Relaxed structures: Ga2AsSb

Films of Ga2AsSb were cut with (010), (100) or (110) faces. Each has the bulk's composition, and bare surfaces. Indices refer to the conventional cell of the ordered crystal (Pmn21). On the cubic axes of the simpler crystal in which As and Sb aren't told apart, (010) is of the type {110}, (100) is of the type {110} and (110) is of the type {530}. The in-plane lattice was held at the bulk's, and all atoms relaxed.

The (010) surface of Ga2AsSb (Pmn21), 16.7 Å film, relaxed in HSE06:
16
Lattice="5.9035 0 0 0 4.1842 0 0 0 27.5587" pbc="T T F"
Sb 4.342 2.092 6.191
Ga 5.62 0 7.085
Ga 2.96 2.092 8.485
As 1.571 0 8.664
Ga 0.175 0 10.727
Sb 4.477 2.092 10.685
As 1.537 0 12.788
Ga 2.933 2.092 12.844
Ga 5.885 0 14.715
As 4.488 2.092 14.771
Ga 3.127 2.092 16.832
Sb 1.525 0 16.874
As 4.523 2.092 18.895
Ga 0.009 0 19.073
Ga 2.668 2.092 20.474
Sb 1.39 0 21.368

The (010) surface of Ga2AsSb (Pmn21), 16.7 Å film, relaxed in PBEsol:
16
Lattice="5.8796 0 0 0 4.1638 0 0 0 27.5587" pbc="T T F"
Sb 4.318 2.082 6.221
Ga 5.584 0 7.133
Ga 2.954 2.082 8.512
As 1.57 0 8.688
Ga 0.179 0 10.74
Sb 4.46 2.082 10.702
As 1.533 0 12.793
Ga 2.92 2.082 12.851
Ga 5.86 0 14.708
As 4.473 2.082 14.765
Ga 3.119 2.082 16.819
Sb 1.521 0 16.857
As 4.51 2.082 18.871
Ga 0.014 0 19.047
Ga 2.644 2.082 20.425
Sb 1.378 0 21.338

The (010) surface of Ga2AsSb (Pmn21), 16.7 Å film, relaxed in r2SCAN:
16
Lattice="5.8963 0 0 0 4.175 0 0 0 27.5587" pbc="T T F"
Sb 4.337 2.087 6.207
Ga 5.613 0 7.098
Ga 2.956 2.087 8.501
As 1.567 0 8.671
Ga 0.177 0 10.732
Sb 4.472 2.087 10.695
As 1.534 0 12.789
Ga 2.928 2.087 12.849
Ga 5.876 0 14.709
As 4.483 2.087 14.77
Ga 3.125 2.087 16.827
Sb 1.524 0 16.864
As 4.516 2.087 18.888
Ga 0.008 0 19.058
Ga 2.665 2.087 20.461
Sb 1.389 0 21.351

The (110) surface of Ga2AsSb (Pmn21), 8.1 Å film, relaxed in HSE06:
32
Lattice="5.9035 0 0 0 17.235 0 0 0 20.5901" pbc="T T F"
Sb 1.964 10.175 6.609
Sb 3.482 4.108 6.692
As 4.116 16.799 7.226
Ga 1.051 12.686 7.294
Ga 2.822 1.634 7.633
Ga 0.754 8.119 7.773
Ga 2.849 14.645 7.867
As 1.581 5.711 8.013
As 4.632 12.824 8.427
Ga 5.575 4.059 8.478
Ga 3.379 10.7 8.811
As 0.91 1.997 9.109
Ga 5.281 0.013 9.4
Sb 4.712 8.477 9.6
Sb 1.279 15.371 9.891
Ga 2.841 6.476 10.05
Ga 5.793 13.292 10.54
Sb 4.23 4.396 10.699
Sb 1.76 11.29 10.99
Ga 2.329 2.519 11.19
As 3.862 0.536 11.481
Ga 0.428 9.068 11.78
Ga 2.623 15.708 12.112
As 1.68 6.944 12.164
As 4.533 14.057 12.577
Ga 5.801 5.123 12.723
Ga 3.706 11.649 12.817
Ga 5.774 0.898 12.957
Ga 4.003 7.081 13.296
As 1.165 2.969 13.364
Sb 0.53 15.66 13.899
Sb 4.915 9.593 13.981

The (110) surface of Ga2AsSb (Pmn21), 8.1 Å film, relaxed in PBEsol:
32
Lattice="5.8796 0 0 0 17.1722 0 0 0 20.5901" pbc="T T F"
Sb 1.96 10.133 6.644
Sb 3.463 4.059 6.711
As 4.107 16.716 7.244
Ga 1.075 12.634 7.363
Ga 2.827 1.609 7.671
Ga 0.765 8.085 7.806
Ga 2.843 14.581 7.893
As 1.56 5.678 8.006
As 4.62 12.785 8.438
Ga 5.545 4.028 8.469
Ga 3.377 10.666 8.828
As 0.889 1.972 9.111
Ga 5.235 0.005 9.423
Sb 4.693 8.437 9.613
Sb 1.267 15.318 9.903
Ga 2.814 6.457 10.031
Ga 5.754 13.239 10.559
Sb 4.206 4.378 10.687
Sb 1.753 11.258 10.977
Ga 2.295 2.519 11.167
As 3.829 0.551 11.479
Ga 0.437 9.03 11.763
Ga 2.605 15.667 12.121
As 1.68 6.91 12.152
As 4.5 14.018 12.584
Ga 5.782 5.115 12.697
Ga 3.704 11.611 12.784
Ga 5.766 0.915 12.919
Ga 4.015 7.061 13.227
As 1.167 2.98 13.346
Sb 4.9 9.562 13.946
Sb 0.523 15.636 13.879

The (110) surface of Ga2AsSb (Pmn21), 8.1 Å film, relaxed in r2SCAN:
32
Lattice="5.8963 0 0 0 17.2027 0 0 0 20.5901" pbc="T T F"
Sb 1.953 10.163 6.623
Sb 3.497 4.082 6.689
As 4.115 16.76 7.241
Ga 1.039 12.674 7.291
Ga 2.83 1.625 7.634
Ga 0.745 8.104 7.772
Ga 2.837 14.61 7.868
As 1.573 5.708 8.012
As 4.623 12.806 8.432
Ga 5.578 4.043 8.477
Ga 3.368 10.691 8.82
As 0.919 1.987 9.105
Ga 5.281 0.016 9.405
Sb 4.699 8.465 9.591
Sb 1.28 15.338 9.897
Ga 2.833 6.468 10.044
Ga 5.781 13.263 10.546
Sb 4.228 4.393 10.693
Sb 1.751 11.266 10.999
Ga 2.333 2.512 11.185
As 3.868 0.541 11.486
Ga 0.42 9.04 11.77
Ga 2.63 15.687 12.113
As 1.675 6.924 12.158
As 4.521 14.022 12.578
Ga 5.785 5.121 12.722
Ga 3.693 11.627 12.818
Ga 5.778 0.903 12.957
As 1.166 2.971 13.35
Ga 3.987 7.057 13.299
Sb 0.549 15.649 13.901
Sb 4.901 9.568 13.967
